Computed properties of TlIn4IBr4 (Imm2)

TlIn4IBr4 was modelled from TlIn4I5 (Immm) by replacing 80% of the I by Br in an ordered pattern.

We optimised the atoms and lattice with plane-wave PBEsol, keeping the symmetry. For comparison we relaxed it with the hybrid HSE06 and the machine-learned potential PET-MAD-S 1.6.

Computing times, on virtual CPUs of a shared Intel Xeon server
Method | k-points | One run
PBEsol | 6×6×6 | 2.1 min on 2 CPUs
r2SCAN | 6×6×6 | 2.8 min on 2 CPUs
DD-r2SCANH | 3×3×3 | 3.1 min on 2 CPUs
HSE06 | 4×4×4 | 4.7 min on 4 CPUs
PET-MAD-S 1.6 | n/a | 1 s on 1 CPU
One run is the wall time to compute the 10-atom cell from scratch, at fixed geometry with those k-points, plus any analysis of its bands, orbitals and charges, which differs between methods. One run of DD-r2SCANH leaves out the run for its permittivity. Semilocal runs correct the energies, forces and stresses of HSE06 for a coarse k-mesh, and a single run's time leaves them out.

Spin-orbit coupling is left out of the properties listed below, though the crystal holds I and Tl. The formation energy's elemental references include the Br2 molecule and the I2 molecule. The HSE06 k-mesh is coarse, which can put its gap about 0.05 eV off.

Property | Method and value
Band gap (eV) | PBEsol gives 0.87, HSE06 gives 1.97
Formation energy (eV/atom) | PBEsol gives −0.689, HSE06 gives −0.746, PET-MAD-S 1.6 gives −0.818
Volume per atom (Å³) | PBEsol gives 35.47, HSE06 gives 38.98, PET-MAD-S 1.6 gives 37.38

In PBEsol the gap is direct; the valence edge is mainly In s and Br p.

At 0 K, PBEsol finds a vibration that is very soft or unstable. Its PBEsol energy of mixing from TlIn4I5 and TlIn4Br5 in the Immm structure is +4 meV/atom.

data_TlIn4IBr4
_symmetry_space_group_name_H-M 'Imm2'
_symmetry_Int_Tables_number 44
_cell_length_a 4.649
_cell_length_b 6.59
_cell_length_c 23.158
_cell_angle_alpha 90
_cell_angle_beta 90
_cell_angle_gamma 90
loop_
_atom_site_label
_atom_site_fract_x
_atom_site_fract_y
_atom_site_fract_z
In1 0 0 0.8066
In2 0 0 0.201
In3 0 0 0.5926
In4 0 0 0.3977
Br1 0.5 0 0.4953
Br2 0 0.5 0.4029
Br3 0.5 0 0.1022
I1 0 0.5 0.1993
Br4 0.5 0 0.2995
Tl1 0 0 0.0027